Relaxed structures: Ga2Al2SbAs3

One point defect at a time was put into Ga2Al2SbAs3: As-on-Sb antisite; As vacancy (site 2 of 2). The perfect cell has 48 atoms. Its lattice was held, and the atoms relaxed.

A neutral As-on-Sb antisite in Ga2Al2SbAs3 (Amm2), 48-atom cell, relaxed in PBEsol:
{"group": "C2", "cell": {"a": 18.301, "b": 11.57, "c": 11.578, "beta": 108.38}, "sites": [["Al", "4c", 0.0789, 0.4971, 0.9214], ["Al", "4c", 0.0832, 0.9873, 0.4148], ["Al", "4c", 0.0833, 0.0016, 0.9166], ["Al", "4c", 0.0833, 0.5014, 0.4164], ["Al", "4c", 0.2496, 0.9865, 0.2481], ["Al", "4c", 0.2498, 0.5018, 0.25], ["As", "2a", 0, 0.1263, 0], ["As", "2a", 0, 0.6253, 0], ["As", "2b", 0, 0.6257, 0.5], ["As", "4c", 0.0001, 0.3778, 0.2485], ["As", "4c", 0.001, 0.8724, 0.7534], ["As", "4c", 0.1645, 0.8725, 0.0809], ["As", "4c", 0.1651, 0.6256, 0.3303], ["As", "4c", 0.1654, 0.3781, 0.0835], ["As", "4c", 0.1662, 0.375, 0.5825], ["As", "4c", 0.1666, 0.1262, 0.8335], ["As", "4c", 0.1671, 0.8751, 0.584], ["Ga", "4c", 0.0807, 0.2548, 0.1616], ["Ga", "4c", 0.0813, 0.7533, 0.6615], ["Ga", "4c", 0.082, 0.7477, 0.1641], ["Ga", "4c", 0.086, 0.2552, 0.6734], ["Ga", "4c", 0.246, 0.2561, 0.9944], ["Ga", "4c", 0.2461, 0.754, 0.4922], ["Sb", "2b", 0, 0.1249, 0.5], ["Sb", "4c", 0.1668, 0.6244, 0.8357], ["Sb", "4c", 0.1677, 0.1249, 0.3337]]}

A neutral As vacancy (site 2 of 2) in Ga2Al2SbAs3 (Amm2), 48-atom cell, relaxed in PBEsol:
{"group": "C2", "cell": {"a": 18.301, "b": 11.57, "c": 11.578, "beta": 108.38}, "sites": [["Al", "4c", 0.064, 0.9908, 0.9374], ["Al", "4c", 0.0836, 0.9911, 0.4107], ["Al", "4c", 0.0856, 0.4996, 0.4179], ["Al", "4c", 0.0859, 0.4956, 0.9125], ["Al", "4c", 0.2439, 0.0024, 0.7535], ["Al", "4c", 0.245, 0.988, 0.2512], ["As", "2b", 0, 0.6241, 0.5], ["As", "4c", 0.0009, 0.3784, 0.7503], ["As", "4c", 0.0012, 0.8706, 0.2487], ["As", "4c", 0.1555, 0.1178, 0.844], ["As", "4c", 0.1667, 0.3807, 0.081], ["As", "4c", 0.1668, 0.8684, 0.0844], ["As", "4c", 0.1668, 0.373, 0.5841], ["As", "4c", 0.1669, 0.8776, 0.5817], ["As", "4c", 0.1746, 0.6219, 0.3421], ["Ga", "4c", 0.0565, 0.2659, 0.1119], ["Ga", "4c", 0.0804, 0.7557, 0.658], ["Ga", "4c", 0.0864, 0.2519, 0.6778], ["Ga", "4c", 0.0907, 0.7481, 0.1806], ["Ga", "4c", 0.2423, 0.2527, 0.9916], ["Ga", "4c", 0.2456, 0.2522, 0.4911], ["Sb", "2a", 0, 0.6261, 0], ["Sb", "2b", 0, 0.1258, 0.5], ["Sb", "4c", 0.151, 0.1364, 0.3026], ["Sb", "4c", 0.1709, 0.63, 0.8292]]}
